In5AlP2As4 (Cm)

This crystal was modelled from In5GaP2As4 (Cm; itself made from InAs by substitution) by replacing Ga by Al.

How was it computed?
Structure relaxed by PBE in the program VASP. Also run on that structure: the hybrid HSE06+D3(BJ) (VASP). Relaxed separately: the machine-learned potential PET-OMAD-S+D3(BJ).

Computing times, on virtual CPUs of a shared server
Method | k-points | One run
PBE (VASP) | 6×4×3 | 3.5 min on 4 CPUs
TPSS (VASP) | 6×4×3 | 3.1 min on 12 CPUs
HSE06+D3(BJ) (VASP) | 3×2×2 | 8.4 min on 8 CPUs
PET-OMAD-S+D3(BJ) | n/a | under 1 s on 1 CPU
One run is the wall time to compute the 12-atom cell from scratch, at fixed geometry with those k-points, plus any analysis of its bands, orbitals and charges, which differs between methods.

The formation energy's elemental references include orthorhombic P.

Where are the atoms?
The crystal is monoclinic (Cm). Its primitive cell in extended XYZ format, in Å:
12
Lattice="0 -4.2583 0 -2.4612 0 6.9699 -8.6226 2.1292 -6.9729" pbc="T T T"
P -3.681 -2.129 -0.002
P -9.738 0 -3.581
Al -8.673 -2.129 -4.321
As -8.622 -2.129 -6.844
As -6.315 -2.129 -3.506
As -7.388 0 -0.015
As -4.911 0 3.489
In -2.479 0 -0.823
In -6.1 -2.129 -0.861
In -9.87 0 -0.949
In -3.602 -2.129 2.578
In -7.443 0 2.614

What does the calculation predict?
Band gap (eV): PBE gives 0.00, HSE06+D3(BJ) gives 0.78
Formation energy (eV/atom): PBE gives −0.267, PET-OMAD-S+D3(BJ) gives −0.167
Volume per atom (Å³): PBE gives 27.42, PET-OMAD-S+D3(BJ) gives 25.52
Bulk modulus (GPa): PET-OMAD-S+D3(BJ) gives 64

It has no band gap in PBE. The tight-binding model GFN1-xTB has no result, as it failed a test of convergence.

What is known of its stability?
At 0 K, PET-OMAD-S+D3(BJ) finds no imaginary vibration in a supercell of 24 atoms.